Relaxed structures: MgZnSe2

Shear strain was applied to MgZnSe2 between [100] and [001]. The strain is the decrease of the right angle between them, in hundredths of a radian. Indices refer to the conventional cell of the ordered crystal (P-4m2). On the cubic axes of the simpler crystal in which Mg and Zn aren't told apart, [001] is of the type <100> and [100] is of the type <110>. Only the atoms relaxed in the strained cells.

MgZnSe2 (P-4m2), relaxed in PBEsol+U (Quantum ESPRESSO):
{"group": "P-4m2", "cell": {"a": 4.078, "c": 5.821}, "sites": [["Mg", "1a", 0, 0, 0], ["Se", "2g", 0, 0.5, 0.2638], ["Zn", "1c", 0.5, 0.5, 0.5]]}

MgZnSe2 (P-4m2), relaxed in PBEsol+D3(BJ) (SIESTA):
{"group": "P-4m2", "cell": {"a": 4.075, "c": 5.697}, "sites": [["Mg", "1a", 0, 0, 0], ["Se", "2g", 0, 0.5, 0.2654], ["Zn", "1c", 0.5, 0.5, 0.5]]}

MgZnSe2 (P-4m2), +0.75% shear strain between [100] and [001], relaxed in r2SCAN (VASP):
{"group": "Pm", "cell": {"a": 4.095, "b": 4.095, "c": 5.827, "beta": 90.43}, "sites": [["Mg", "1a", 0.9981, 0, 0], ["Se", "1a", 0.5002, 0, 0.2621], ["Se", "1b", 0.0017, 0.5, 0.7379], ["Zn", "1b", 0.5, 0.5, 0.5]]}

MgZnSe2 (P-4m2), +0.75% shear strain between [100] and [001], relaxed in PBEsol (VASP):
{"group": "Pm", "cell": {"a": 4.079, "b": 4.079, "c": 5.826, "beta": 90.43}, "sites": [["Mg", "1a", 0.998, 0, 0], ["Se", "1a", 0.5002, 0, 0.2642], ["Se", "1b", 0.0019, 0.5, 0.7358], ["Zn", "1b", 0.5, 0.5, 0.5]]}

MgZnSe2 (P-4m2), +0.75% shear strain between [100] and [001], relaxed in PBEsol+D3(BJ) (SIESTA):
{"group": "Pm", "cell": {"a": 4.075, "b": 4.075, "c": 5.698, "beta": 90.43}, "sites": [["Mg", "1a", 0.9976, 0, 0], ["Se", "1a", 0.5, 0, 0.2654], ["Se", "1b", 0.0022, 0.5, 0.7346], ["Zn", "1b", 0.5002, 0.5, 0.5]]}

MgZnSe2 (P-4m2), +1.5% shear strain between [100] and [001], relaxed in r2SCAN (VASP):
{"group": "Pm", "cell": {"a": 4.095, "b": 4.095, "c": 5.827, "beta": 90.86}, "sites": [["Mg", "1a", 0.9963, 0, 0.9999], ["Se", "1a", 0.5005, 0, 0.2621], ["Se", "1b", 0.0034, 0.5, 0.7379], ["Zn", "1b", 0.4998, 0.5, 0.5001]]}

MgZnSe2 (P-4m2), +1.5% shear strain between [100] and [001], relaxed in PBEsol (VASP):
{"group": "Pm", "cell": {"a": 4.08, "b": 4.079, "c": 5.827, "beta": 90.86}, "sites": [["Mg", "1a", 0.996, 0, 0], ["Se", "1a", 0.5003, 0, 0.2642], ["Se", "1b", 0.0037, 0.5, 0.7359], ["Zn", "1b", 0.4999, 0.5, 0.5]]}

MgZnSe2 (P-4m2), +1.5% shear strain between [100] and [001], relaxed in PBEsol+D3(BJ) (SIESTA):
{"group": "Pm", "cell": {"a": 4.075, "b": 4.075, "c": 5.698, "beta": 90.86}, "sites": [["Mg", "1a", 0.9953, 0, 0], ["Se", "1a", 0.5, 0, 0.2654], ["Se", "1b", 0.0043, 0.5, 0.7347], ["Zn", "1b", 0.5003, 0.5, 0.4999]]}

MgZnSe2 (P-4m2), +2.25% shear strain between [100] and [001], relaxed in r2SCAN (VASP):
{"group": "Pm", "cell": {"a": 4.095, "b": 4.095, "c": 5.828, "beta": 91.29}, "sites": [["Mg", "1a", 0.9945, 0, 0.9999], ["Se", "1a", 0.5007, 0, 0.2621], ["Se", "1b", 0.005, 0.5, 0.738], ["Zn", "1b", 0.4997, 0.5, 0.5001]]}

MgZnSe2 (P-4m2), +2.25% shear strain between [100] and [001], relaxed in PBEsol (VASP):
{"group": "Pm", "cell": {"a": 4.08, "b": 4.079, "c": 5.827, "beta": 91.29}, "sites": [["Mg", "1a", 0.994, 0, 0.9999], ["Se", "1a", 0.5005, 0, 0.2642], ["Se", "1b", 0.0055, 0.5, 0.7359], ["Zn", "1b", 0.4999, 0.5, 0.5]]}

MgZnSe2 (P-4m2), +2.25% shear strain between [100] and [001], relaxed in PBEsol+U (Quantum ESPRESSO):
{"group": "Pm", "cell": {"a": 4.078, "b": 4.078, "c": 5.822, "beta": 91.29}, "sites": [["Mg", "1a", 0.994, 0, 0.9999], ["Se", "1a", 0.5006, 0, 0.2638], ["Se", "1b", 0.0056, 0.5, 0.7364], ["Zn", "1b", 0.4998, 0.5, 0.5]]}

MgZnSe2 (P-4m2), +2.25% shear strain between [100] and [001], relaxed in PBEsol+D3(BJ) (SIESTA):
{"group": "Pm", "cell": {"a": 4.075, "b": 4.075, "c": 5.698, "beta": 91.29}, "sites": [["Mg", "1a", 0.9917, 0, 0.9999], ["Se", "1a", 0.4991, 0, 0.2653], ["Se", "1b", 0.0076, 0.5, 0.7348], ["Zn", "1b", 0.5015, 0.5, 0.5]]}
